Crystal record: LaRuIn (P-62m)

The starting structure is a calculated one from the Alexandria database (agm002181182).

Structure relaxed by r2SCAN in our DFT code. Also run on that structure: the hybrid HSE06 (our DFT code). Relaxed separately: PBEsol (our DFT code) and the machine-learned potential PET-OMAD-S.

Computing times, on virtual CPUs of a shared AMD EPYC server
Method | k-points | One run
r2SCAN (our DFT code) | 5×5×8 | 73 s on 1 CPU
r2SCAN (VASP) | 5×5×8 | not given
PBEsol (our DFT code) | 5×5×8 | 40 s on 1 CPU
r2SCAN+SOC (our DFT code) | 5×5×8 | 1.7 min on 2 CPUs
HSE06 (our DFT code) | 5×5×8 | 2.6 min on 8 CPUs
HISS (our DFT code) | 5×5×8 | 2 min on 8 CPUs
PET-OMAD-S | n/a | under 1 s on 1 CPU
PBEsol+DMFT (w2dynamics) | 8×6×6 | not given
One run is the wall time to compute the 9-atom cell from scratch, at fixed geometry with those k-points, plus any analysis of its bands, orbitals and charges, which differs between methods. DMFT's k-points and times are for primitive cells, which can have fewer atoms, and one run covers its bands and all the iterations of its loop.

HSE06 tends to make a metal's bands too wide and its moments too large, so a GGA is often nearer to measurement. The density of states is a broadened average over interpolated bands, and can be 20% or more from the value at the Fermi level itself.

The crystal is hexagonal (P-62m). Its primitive cell in fractional coordinates:
a, b, c = 7.496, 7.496, 4.242 Å; α, β, γ = 90°, 90°, 120°
Ru 0 0 0
Ru 0.6667 0.3333 0.5
Ru 0.3333 0.6667 0.5
In 0 0.2446 0.5
In 0.2446 0 0.5
In 0.7554 0.7554 0.5
La 0 0.5854 0
La 0.5854 0 0
La 0.4146 0.4146 0

Formation energy (eV/atom): r2SCAN gives −0.387, PBEsol gives −0.308, PET-OMAD-S gives −0.332
Volume per atom (Å³): r2SCAN gives 22.94, PBEsol gives 22.17, PET-OMAD-S gives 22.15
Bulk modulus (GPa): PBEsol gives 98, PET-OMAD-S gives 94
Density of states at E_F (states/eV per atom): r2SCAN gives 0.69, HSE06 gives 0.57, PBEsol gives 0.71
Highest phonon at Γ (cm⁻¹): PBEsol gives 178, PET-OMAD-S gives 175

It has no band gap in r2SCAN. It has none in HSE06 or HISS either. Dynamical mean-field theory (PBEsol+DMFT in w2dynamics; U = 4.7 eV and J = 0.62 eV on Ru d; no 4f states) describes the paramagnet at 600 K. Such results depend on U and J. The paramagnet is a Fermi liquid. It has a mass enhancement of 1.1 and no large unscreened d moment.

At 0 K, PBEsol finds no imaginary vibration at the zone centre.